Computed properties of PbZnSe2 (P3m1)

PbZnSe2 was built from MgZnSe2 (P3m1; itself made from ZnO by substitution) by replacing Mg by Pb.

We optimised the atoms and lattice with plane-wave PBEsol in VASP, keeping the symmetry. We then ran the hybrid HSE06@PBE (GPAW) and GLLB-SC (GPAW) on the result. For comparison we relaxed it with the machine-learned potential PET-OMat-S.

Computing times, on virtual CPUs of a shared server
Method | k-points | One run
PBEsol (VASP) | 9×9×5 | not given
GLLB-SC (GPAW) | 9×9×5 | 51 s on 2 CPUs
HSE06@PBE (GPAW) | 5×5×3 | 87 s on 2 CPUs
PET-OMat-S | n/a | under 1 s on 1 CPU
One run is the wall time to compute the 4-atom cell from scratch, at fixed geometry with those k-points, plus any analysis of its bands, orbitals and charges, which differs between methods.

The cell's proportions changed by 23% as it relaxed. A machine-learned potential finds that this structure, once disturbed, distorts and gains at least 49 meV per atom. Spin-orbit coupling is left out of the properties listed below, though the crystal holds Pb. In PBEsol, the valence edge lies off the points of symmetry and was only roughly located, which at times puts the hole mass 10% or more off.

data_PbZnSe2
_symmetry_space_group_name_H-M 'P3m1'
_symmetry_Int_Tables_number 156
_cell_length_a 4.052
_cell_length_b 4.052
_cell_length_c 8.172
_cell_angle_alpha 90
_cell_angle_beta 90
_cell_angle_gamma 120
loop_
_atom_site_label
_atom_site_fract_x
_atom_site_fract_y
_atom_site_fract_z
Pb1 0 0 0.0113
Zn1 0.3333 0.6667 0.507
Se1 0.3333 0.6667 0.819
Se2 0 0 0.4233

Zn has 4 Se at 2.44 to 2.55 Å; Pb has 4 Se at 2.82 to 3.37 Å.

Property | Method and value
Band gap (eV) | PBEsol gives 0.50, HSE06@PBE gives 1.08, GLLB-SC gives 1.36
Formation energy (eV/atom) | PBEsol gives −0.428, PET-OMat-S gives −0.500
Volume per atom (Å³) | PBEsol gives 29.04, PET-OMat-S gives 31.00
Harmonic-mean electron mass (m_e) | PBEsol gives 0.346, GLLB-SC gives 0.396
Harmonic-mean hole mass (m_e) | PBEsol gives 0.43, GLLB-SC gives 0.49

In PBEsol the gap is indirect; the valence edge is mainly Se p.

At 0 K, PET-OMat-S finds it unstable against strain.